Relaxed structures: Pd7In

In Pd7In, one In atom in 4 was replaced by Ga or Hg. All runs used one cell of 32 atoms, in which the atoms and the lattice relaxed.

Ga substituting for In in Pd7In (Fm-3m), 1 in 4, relaxed in r2SCAN:
{"group": "Pm-3m", "cell": {"a": 7.873}, "sites": [["Ga", "1b", 0.5, 0.5, 0.5], ["In", "3d", 0, 0, 0.5], ["Pd", "1a", 0, 0, 0], ["Pd", "3c", 0, 0.5, 0.5], ["Pd", "12i", 0, 0.2508, 0.2508], ["Pd", "12j", 0.2538, 0.2538, 0.5]]}

Ga substituting for In in Pd7In (Fm-3m), 1 in 4, relaxed in PBEsol:
{"group": "Pm-3m", "cell": {"a": 7.812}, "sites": [["Ga", "1b", 0.5, 0.5, 0.5], ["In", "3d", 0, 0, 0.5], ["Pd", "1a", 0, 0, 0], ["Pd", "3c", 0, 0.5, 0.5], ["Pd", "12i", 0, 0.2508, 0.2508], ["Pd", "12j", 0.2536, 0.2536, 0.5]]}

Ga substituting for In in Pd7In (Fm-3m), 1 in 4, relaxed in r2SCAN+SOC:
{"group": "Pm-3m", "cell": {"a": 7.872}, "sites": [["Ga", "1b", 0.5, 0.5, 0.5], ["In", "3d", 0, 0, 0.5], ["Pd", "1a", 0, 0, 0], ["Pd", "3c", 0, 0.5, 0.5], ["Pd", "12i", 0, 0.2508, 0.2508], ["Pd", "12j", 0.2538, 0.2538, 0.5]]}

Ga substituting for In in Pd7In (Fm-3m), 1 in 4, relaxed in HSE06:
{"group": "Pm-3m", "cell": {"a": 7.877}, "sites": [["Ga", "1b", 0.5, 0.5, 0.5], ["In", "3d", 0, 0, 0.5], ["Pd", "1a", 0, 0, 0], ["Pd", "3c", 0, 0.5, 0.5], ["Pd", "12i", 0, 0.2509, 0.2509], ["Pd", "12j", 0.2537, 0.2537, 0.5]]}

Hg substituting for In in Pd7In (Fm-3m), 1 in 4, relaxed in r2SCAN:
{"group": "Pm-3m", "cell": {"a": 7.905}, "sites": [["Hg", "1b", 0.5, 0.5, 0.5], ["In", "3d", 0, 0, 0.5], ["Pd", "1a", 0, 0, 0], ["Pd", "3c", 0, 0.5, 0.5], ["Pd", "12i", 0, 0.2497, 0.2497], ["Pd", "12j", 0.2485, 0.2485, 0.5]]}

Hg substituting for In in Pd7In (Fm-3m), 1 in 4, relaxed in PBEsol:
{"group": "Pm-3m", "cell": {"a": 7.84}, "sites": [["Hg", "1b", 0.5, 0.5, 0.5], ["In", "3d", 0, 0, 0.5], ["Pd", "1a", 0, 0, 0], ["Pd", "3c", 0, 0.5, 0.5], ["Pd", "12i", 0, 0.2499, 0.2499], ["Pd", "12j", 0.2489, 0.2489, 0.5]]}

Hg substituting for In in Pd7In (Fm-3m), 1 in 4, relaxed in r2SCAN+SOC:
{"group": "Pm-3m", "cell": {"a": 7.904}, "sites": [["Hg", "1b", 0.5, 0.5, 0.5], ["In", "3d", 0, 0, 0.5], ["Pd", "1a", 0, 0, 0], ["Pd", "3c", 0, 0.5, 0.5], ["Pd", "12i", 0, 0.2497, 0.2497], ["Pd", "12j", 0.2487, 0.2487, 0.5]]}

Hg substituting for In in Pd7In (Fm-3m), 1 in 4, relaxed in HSE06:
{"group": "Pm-3m", "cell": {"a": 7.911}, "sites": [["Hg", "1b", 0.5, 0.5, 0.5], ["In", "3d", 0, 0, 0.5], ["Pd", "1a", 0, 0, 0], ["Pd", "3c", 0, 0.5, 0.5], ["Pd", "12i", 0, 0.2496, 0.2496], ["Pd", "12j", 0.2483, 0.2483, 0.5]]}
